Relaxed structures: Nb4C3

Films of Nb4C3 with (11-20) faces were cut to different thicknesses. Each has the bulk's composition, and bare surfaces. The in-plane lattice was held at the bulk's, and all atoms relaxed.

The (11-20) surface of Nb4C3 (R3m), 4.7 Å film, relaxed in PBEsol (Quantum ESPRESSO):
21
Lattice="10.3181 0.0007 0 -0.9416 5.315 0 0 0 16.1174" pbc="T T F"
C 5.276 0.082 6.538
C 9.635 2.613 6.544
C 2.108 3.016 6.527
Nb 3.665 1.597 6.631
Nb 8.86 0.772 6.714
Nb 5.731 3.963 6.657
Nb 0.524 4.364 6.68
C 2.61 0.476 8.059
Nb 6.288 1.172 8.059
Nb 0.962 1.901 8.059
C 4.717 2.68 8.059
Nb 8.394 3.362 8.059
Nb 3.14 4.222 8.059
C 9.343 5.227 8.059
Nb 8.86 0.772 9.403
Nb 0.524 4.364 9.438
Nb 3.665 1.597 9.487
Nb 5.731 3.963 9.46
C 5.276 0.082 9.58
C 9.635 2.613 9.573
C 2.108 3.016 9.59

The (11-20) surface of Nb4C3 (R3m), 6.2 Å film, relaxed in PBEsol (Quantum ESPRESSO):
28
Lattice="10.3181 0.0007 0 -0.9416 5.315 0 0 0 17.6761" pbc="T T F"
C 5.28 0.087 6.54
Nb 8.862 0.749 6.621
C 9.662 2.577 6.55
C 2.092 3.042 6.56
Nb 5.784 3.981 6.588
Nb 0.518 4.36 6.617
Nb 3.652 1.604 6.671
C 2.546 0.431 7.977
C 4.777 2.714 8.008
Nb 8.417 3.33 8.02
Nb 3.185 4.238 8.007
C 9.236 5.271 8.015
Nb 6.277 1.175 8.06
Nb 0.921 1.897 8.066
Nb 5.806 3.832 9.616
Nb 0.451 4.555 9.61
C 5.248 0.056 9.668
Nb 8.888 0.673 9.656
Nb 3.655 1.581 9.669
C 9.707 2.613 9.661
C 2.075 3.088 9.7
Nb 3.181 4.262 11.005
C 2.563 0.385 11.116
Nb 6.255 1.323 11.088
Nb 0.989 1.703 11.059
C 4.809 2.745 11.136
Nb 8.392 3.407 11.055
C 9.191 5.234 11.126

The (11-20) surface of Nb4C3 (R3m), 7.8 Å film, relaxed in PBEsol (Quantum ESPRESSO):
35
Lattice="10.3181 0.0007 0 -0.9416 5.315 0 0 0 19.2348" pbc="T T F"
C 9.64 2.607 6.542
C 2.114 3.044 6.517
C 5.298 0.068 6.558
Nb 8.844 0.764 6.648
Nb 5.783 3.926 6.605
Nb 0.514 4.383 6.627
Nb 3.653 1.592 6.665
C 2.551 0.446 8.004
Nb 6.307 1.152 8.046
Nb 0.915 1.937 8.022
C 4.769 2.691 8.023
Nb 3.159 4.218 8.024
C 9.274 5.271 8.007
Nb 8.412 3.347 8.054
C 5.241 0.043 9.617
Nb 8.917 0.671 9.617
Nb 3.677 1.561 9.617
C 9.704 2.632 9.617
C 2.058 3.079 9.617
Nb 5.74 3.834 9.617
Nb 0.453 4.601 9.617
C 2.551 0.446 11.23
Nb 6.307 1.152 11.188
Nb 0.915 1.937 11.213
C 4.769 2.691 11.212
Nb 8.412 3.347 11.181
Nb 3.159 4.218 11.211
C 9.274 5.271 11.228
Nb 8.844 0.764 12.587
Nb 3.653 1.592 12.57
Nb 5.783 3.926 12.63
Nb 0.514 4.383 12.607
C 5.298 0.068 12.677
C 9.64 2.607 12.692
C 2.114 3.044 12.718
